CdCr2O4 (I41/amd)

This crystal was built from ZnCr2O4 (Fd-3m) by replacing Zn by Cd.

The geometry is from PBEsol (our DFT code, 420 eV cutoff) under symmetry constraints. Single-point runs followed with G0W0@r2SCAN (VASP). Values from the hybrid HISS (our DFT code) follow a separate relaxation.

Computing times, on virtual CPUs of a shared Intel Xeon server
Method | k-points | One run
PBEsol (our DFT code) | 5×5×5 | 2.4 min on 2 CPUs
HISS (our DFT code) | 3×3×3 | 2.6 min on 12 CPUs
HSE06 (our DFT code) | 3×3×3 | 2.7 min on 8 CPUs
G0W0@r2SCAN (VASP) | 2×2×2 | not given
evGW0@r2SCAN (VASP) | 2×2×2 | not given
PBEsol+DMFT (w2dynamics) | 8×8×8 | not given
One run is the wall time to compute the 14-atom cell from scratch, at fixed geometry with those k-points, plus any analysis of its bands, orbitals and charges, which differs between methods. Semilocal runs correct the energies, forces and stresses of HISS (our DFT code) and HSE06 (our DFT code) for a coarse k-mesh, and a single run's time leaves them out. DMFT's k-points and times are for primitive cells, which can have fewer atoms, and one run covers its bands and all the iterations of its loop.

The G0W0@r2SCAN gap is rough, as its basis and k-mesh aren't fully converged. HISS is a doubly range-separated hybrid on PBE, with exact exchange only at middle range. Bulk CdCr2O4 was computed with one antiparallel order, which can lower its symmetry. At its relaxed geometry under PBEsol, the parallel order ends about 20 meV per magnetic atom higher, and no other order was tried.

The crystal is tetragonal (I41/amd). Its primitive cell in extended XYZ format, in Å:
14
Lattice="0 4.31 4.31 4.2117 0 4.31 4.2117 4.31 0" pbc="T T T"
O 3.031 3.057 3.057
O 7.499 5.212 5.212
O 5.137 5.212 7.718
O 5.137 7.718 5.212
O 5.393 5.563 3.057
O 5.393 3.057 5.563
O 7.499 7.718 7.718
O 3.031 5.563 5.563
Cr 3.159 3.232 1.077
Cr 3.159 1.077 3.232
Cr 1.053 3.232 3.232
Cr 1.053 1.077 1.077
Cd 4.212 4.31 4.31
Cd 6.318 6.465 6.465

Property | PBEsol | G0W0@r2SCAN | HISS
Band gap (eV) | 1.04 | 2.89 | 5.26
Formation energy (eV/atom) | −1.745 | n/a | n/a
Volume per atom (Å³) | 11.18 | n/a | 11.23
Bulk modulus (GPa) | 181 | n/a | n/a

In PBEsol the valence edge is mainly Cr d. The self-consistent evGW0@r2SCAN in the program VASP gives a band gap of 3.09 eV. Dynamical mean-field theory (PBEsol+DMFT in w2dynamics; U = 5.7 eV and J = 0.7 eV on Cr d; a static U of 8 eV on O p) describes the paramagnet at 600 K. Such results depend on U and J, and a gap is typically 0.6 eV off. The paramagnet is an insulator, whose states are 82% Cr d just below the gap and 81% just above. It has a gap of about 2.8 eV and unscreened d moments of up to 2.9 μB.

A sample of this composition has been made, with a cell that fits Fd-3m (Rudolf et al., 2007).

At 0 K, PBEsol finds no imaginary vibration at the zone centre. The machine-learned potential MACE-MPA-0+D3(BJ) relaxes the crystal into a higher symmetry, or very nearly so.